Relaxed structures: NbSn2S4Se2

Sheets with different numbers of layers were taken from layered NbSn2S4Se2, stacked as in the bulk. Each sheet stands free in vacuum, and its atoms and in-plane lattice relaxed.

A sheet of NbSn2S4Se2 (C2/m), 1 layer, relaxed in r2SCAN+D3(BJ):
9
Lattice="9.9769 -0.0122 0 -0.6439 3.5384 0 0 0 16.1959" pbc="T T F"
Se 1.196 0.218 6.513
S 7.508 1.366 6.629
S 3.965 2.549 6.724
Nb 3.227 0.587 8.098
Sn 9.633 1.753 8.103
Sn 6.154 2.948 8.093
S 1.846 2.164 9.472
S 8.28 3.335 9.566
Se 5.259 0.957 9.683

A sheet of NbSn2S4Se2 (C2/m), 1 layer, relaxed in rVV10:
9
Lattice="10.1925 -0.0033 0 -0.6546 3.5972 0 0 0 16.1959" pbc="T T F"
Se 1.252 0.228 6.483
S 7.673 1.396 6.594
S 4.023 2.59 6.714
Nb 3.298 0.6 8.098
Sn 9.84 1.791 8.109
Sn 6.293 3.003 8.087
S 1.917 2.207 9.482
S 8.46 3.398 9.602
Se 5.343 0.972 9.713

A sheet of NbSn2S4Se2 (C2/m), 2 layers, relaxed in r2SCAN+D3(BJ):
18
Lattice="9.9772 -0.0146 0 -0.6448 3.5433 0 0 0 22.0371" pbc="T T F"
Se 1.265 0.23 6.46
S 7.513 1.367 6.469
S 3.883 2.537 6.748
Sn 9.634 1.753 7.942
Sn 6.146 2.949 7.919
Nb 3.236 0.589 8.235
S 8.279 3.337 9.408
S 1.782 2.155 9.493
Se 5.316 0.967 9.605
Se 7.592 1.382 12.432
S 1.149 0.209 12.544
S 3.985 2.555 12.629
Nb -0.305 1.775 13.802
Sn 3.275 0.596 14.095
Sn 6.118 2.944 14.118
S 8.381 3.356 15.289
S 5.396 0.982 15.568
Se 1.666 2.134 15.577

A sheet of NbSn2S4Se2 (C2/m), 2 layers, relaxed in rVV10:
18
Lattice="10.195 -0.0105 0 -0.6573 3.6121 0 0 0 22.0371" pbc="T T F"
S 7.683 1.398 6.406
Se 1.362 0.248 6.472
S 3.899 2.575 6.815
Sn 9.826 1.788 7.907
Sn 6.27 3.007 7.884
Nb 3.308 0.602 8.375
S 8.466 3.407 9.42
S 1.836 2.2 9.576
Se 5.413 0.985 9.685
Se 7.778 1.416 12.352
S 1.161 0.211 12.461
S 4.068 2.606 12.617
Nb -0.312 1.809 13.662
Sn 3.365 0.612 14.13
Sn 6.264 3.006 14.153
S 8.635 3.437 15.222
S 5.508 1.002 15.631
Se 1.634 2.163 15.565

A sheet of NbSn2S4Se2 (C2/m), 3 layers, relaxed in r2SCAN+D3(BJ):
27
Lattice="9.98 -0.014 0 -0.6448 3.543 0 0 0 27.8783" pbc="T T F"
Se 1.263 0.23 6.415
S 7.51 1.367 6.407
S 3.867 2.534 6.706
Sn 9.628 1.752 7.889
Sn 6.14 2.948 7.854
Nb 3.227 0.587 8.2
S 8.271 3.335 9.35
Se 5.319 0.968 9.545
S 1.77 2.152 9.454
Se 7.655 1.393 12.366
S 3.985 2.555 12.476
S 1.074 0.195 12.557
Sn 3.266 0.594 13.926
Nb -0.296 1.776 13.939
Sn 6.123 2.944 13.953
S 8.315 3.343 15.321
S 5.404 0.983 15.403
Se 1.733 2.146 15.512
Se 4.07 2.571 18.333
S 7.618 1.386 18.424
S 1.117 0.203 18.528
Nb 6.162 2.951 19.678
Sn 3.249 0.591 20.024
Sn -0.239 1.787 19.989
S 5.521 1.005 21.173
S 1.878 2.172 21.471
Se 8.126 3.309 21.464

A sheet of NbSn2S4Se2 (C2/m), 3 layers, relaxed in rVV10:
27
Lattice="10.2149 -0.0068 0 -0.6573 3.6118 0 0 0 27.8783" pbc="T T F"
S 7.703 1.402 6.395
Se 1.357 0.247 6.478
S 3.893 2.574 6.809
Sn 9.839 1.79 7.909
Sn 6.276 3.008 7.864
Nb 3.305 0.602 8.375
S 8.479 3.409 9.417
S 1.841 2.201 9.583
Se 5.427 0.988 9.662
Se 7.881 1.434 12.317
S 4.068 2.606 12.449
S 1.07 0.195 12.554
Sn 3.344 0.609 13.942
Nb -0.301 1.811 13.939
Sn 6.268 3.006 13.936
S 8.542 3.42 15.324
S 5.544 1.009 15.43
Se 1.732 2.181 15.562
Se 4.185 2.627 18.216
S 7.772 1.414 18.295
S 1.133 0.206 18.461
Nb 6.307 3.013 19.503
Sn 3.336 0.607 20.014
Sn -0.226 1.825 19.969
S 5.719 1.041 21.069
Se 8.255 3.368 21.401
S 1.909 2.213 21.483
